Relaxed structures: Zr2Pd4ZnAl

Films of Zr2Pd4ZnAl with (10-10) faces were cut to different thicknesses. Each has the bulk's composition, and bare surfaces. The in-plane lattice was held at the bulk's, and all atoms relaxed.

The (10-10) surface of Zr2Pd4ZnAl (P-3m1), 3.7 Å film, relaxed in r2SCAN:
8
Lattice="4.2823 0 0 0 8.5697 0 0 0 15.4609" pbc="T T F"
Pd 0 4.901 6.283
Pd 0 7.972 6.32
Zr 0 2.151 7.132
Zn 2.141 0 7.73
Al 2.141 4.285 7.73
Zr 0 6.419 8.329
Pd 0 0.598 9.14
Pd 0 3.668 9.178

The (10-10) surface of Zr2Pd4ZnAl (P-3m1), 3.7 Å film, relaxed in PBEsol:
8
Lattice="4.2627 0 0 0 8.4788 0 0 0 15.4609" pbc="T T F"
Pd 0 4.893 6.34
Pd 0 7.827 6.371
Zr 0 2.119 7.051
Zn 2.131 0 7.73
Al 2.131 4.239 7.73
Zr 0 6.36 8.41
Pd 0 0.651 9.09
Pd 0 3.586 9.121

The (10-10) surface of Zr2Pd4ZnAl (P-3m1), 7.4 Å film, relaxed in r2SCAN:
16
Lattice="4.2823 0 0 0 8.5697 0 0 0 19.1524" pbc="T T F"
Pd 0 5.022 6.559
Pd 0 7.782 6.565
Zr 0 2.13 6.87
Zn 2.141 0.098 7.553
Al 2.141 4.196 7.584
Zr 0 6.434 8.912
Pd 0 0.722 9.043
Pd 0 3.561 9.05
Pd 2.141 5.008 10.103
Pd 2.141 7.848 10.109
Zr 2.141 2.136 10.24
Al 0 4.374 11.568
Zn 0 8.472 11.6
Zr 2.141 6.44 12.282
Pd 2.141 0.788 12.588
Pd 2.141 3.548 12.594

The (10-10) surface of Zr2Pd4ZnAl (P-3m1), 7.4 Å film, relaxed in PBEsol:
16
Lattice="4.2627 0 0 0 8.4788 0 0 0 19.1524" pbc="T T F"
Pd 0 4.969 6.578
Pd 0 7.696 6.588
Zr 0 2.102 6.875
Zn 2.131 0.104 7.57
Al 2.131 4.158 7.596
Zr 0 6.372 8.919
Pd 0 0.717 9.045
Pd 0 3.527 9.048
Pd 2.131 4.952 10.105
Pd 2.131 7.762 10.107
Zr 2.131 2.107 10.233
Al 0 4.321 11.556
Zn 0 8.375 11.583
Zr 2.131 6.377 12.278
Pd 2.131 0.783 12.565
Pd 2.131 3.509 12.575

The (10-10) surface of Zr2Pd4ZnAl (P-3m1), 11.1 Å film, relaxed in r2SCAN:
24
Lattice="4.2823 0 0 0 8.5697 0 0 0 22.8438" pbc="T T F"
Pd 0 4.997 6.541
Pd 0 7.759 6.538
Zr 0 2.106 6.817
Zn 2.141 0.025 7.575
Al 2.141 4.255 7.623
Zr 0 6.43 8.904
Pd 0 0.721 8.979
Pd 0 3.539 8.997
Zr 2.141 2.112 10.206
Pd 2.141 5.005 10.163
Pd 2.141 7.821 10.156
Zn 0 0 11.422
Al 0 4.285 11.422
Zr 2.141 6.458 12.637
Pd 2.141 0.748 12.687
Pd 2.141 3.565 12.681
Pd 0 5.031 13.847
Zr 0 2.139 13.94
Pd 0 7.848 13.864
Al 2.141 4.315 15.22
Zn 2.141 8.544 15.268
Zr 0 6.464 16.027
Pd 0 0.81 16.305
Pd 0 3.573 16.302

The (10-10) surface of Zr2Pd4ZnAl (P-3m1), 11.1 Å film, relaxed in PBEsol:
24
Lattice="4.2627 0 0 0 8.4788 0 0 0 22.8438" pbc="T T F"
Pd 0 4.95 6.568
Pd 0 7.678 6.568
Zr 0 2.082 6.831
Zn 2.131 0.026 7.602
Al 2.131 4.222 7.642
Zr 0 6.369 8.919
Pd 0 0.716 8.991
Pd 0 3.503 9.005
Zr 2.131 2.086 10.213
Pd 2.131 4.949 10.168
Pd 2.131 7.74 10.163
Zn 0 0 11.422
Al 0 4.239 11.422
Zr 2.131 6.393 12.631
Pd 2.131 0.739 12.681
Pd 2.131 3.53 12.675
Pd 0 4.975 13.839
Zr 0 2.11 13.924
Pd 0 7.763 13.853
Al 2.131 4.257 15.202
Zn 2.131 8.452 15.242
Zr 0 6.396 16.013
Pd 0 0.801 16.275
Pd 0 3.529 16.276
